Relaxed structures: In2Ga2SSe3

In In2Ga2SSe3, every In atom was replaced by Li, Ag, Au or Tl. Each began in the structure of In2Ga2SSe3, and the atoms and the lattice relaxed within its symmetry.

Li2Ga2SSe3 (P3m1), unstable to distortion according to a learned potential, relaxed in PBE+D3(BJ):
{"group": "P3m1", "cell": {"a": 3.714, "c": 12.778}, "sites": [["Ga", "1a", 0, 0, 0.9596], ["Ga", "1c", "2/3", "1/3", 0.5444], ["Li", "1a", 0, 0, 0.1966], ["Li", "1c", "2/3", "1/3", 0.312], ["S", "1b", "1/3", "2/3", 0.6373], ["Se", "1b", "1/3", "2/3", 0.3866], ["Se", "1c", "2/3", "1/3", 0.1092], ["Se", "1c", "2/3", "1/3", 0.8543]]}

Ag2Ga2SSe3 (P3m1), unstable to distortion according to a learned potential, relaxed in PBE+D3(BJ):
{"group": "P3m1", "cell": {"a": 3.626, "c": 15.589}, "sites": [["Ag", "1a", 0, 0, 0.0819], ["Ag", "1c", "2/3", "1/3", 0.4225], ["Ga", "1a", 0, 0, 0.9204], ["Ga", "1c", "2/3", "1/3", 0.5833], ["S", "1b", "1/3", "2/3", 0.6538], ["Se", "1b", "1/3", "2/3", 0.3119], ["Se", "1c", "2/3", "1/3", 0.1863], ["Se", "1c", "2/3", "1/3", 0.8398]]}

Au2Ga2SSe3 (P3m1), unstable to distortion according to a learned potential, relaxed in PBE+D3(BJ) (doubtful):
{"group": "P3m1", "cell": {"a": 3.612, "c": 15.551}, "sites": [["Au", "1a", 0, 0, 0.0813], ["Au", "1c", "2/3", "1/3", 0.4238], ["Ga", "1a", 0, 0, 0.9227], ["Ga", "1c", "2/3", "1/3", 0.5811], ["S", "1b", "1/3", "2/3", 0.651], ["Se", "1b", "1/3", "2/3", 0.3114], ["Se", "1c", "2/3", "1/3", 0.1865], ["Se", "1c", "2/3", "1/3", 0.8422]]}

Tl2Ga2SSe3 (P3m1), relaxed in PBE+D3(BJ) (doubtful):
{"group": "P3m1", "cell": {"a": 3.902, "c": 16.058}, "sites": [["Ga", "1a", 0, 0, 0.908], ["Ga", "1c", "2/3", "1/3", 0.595], ["S", "1b", "1/3", "2/3", 0.6531], ["Se", "1b", "1/3", "2/3", 0.3393], ["Se", "1c", "2/3", "1/3", 0.1633], ["Se", "1c", "2/3", "1/3", 0.8387], ["Tl", "1a", 0, 0, 0.072], ["Tl", "1c", "2/3", "1/3", 0.4306]]}

Ag2Ga2SSe3 (P3m1), held on the lattice of In2Ga2SSe3, relaxed in PBE+D3(BJ):
{"group": "P3m1", "cell": {"a": 3.852, "c": 16.171}, "sites": [["Ag", "1a", 0, 0, 0.1019], ["Ag", "1c", "2/3", "1/3", 0.4016], ["Ga", "1a", 0, 0, 0.9452], ["Ga", "1c", "2/3", "1/3", 0.5579], ["S", "1b", "1/3", "2/3", 0.6198], ["Se", "1b", "1/3", "2/3", 0.3136], ["Se", "1c", "2/3", "1/3", 0.1868], ["Se", "1c", "2/3", "1/3", 0.8732]]}
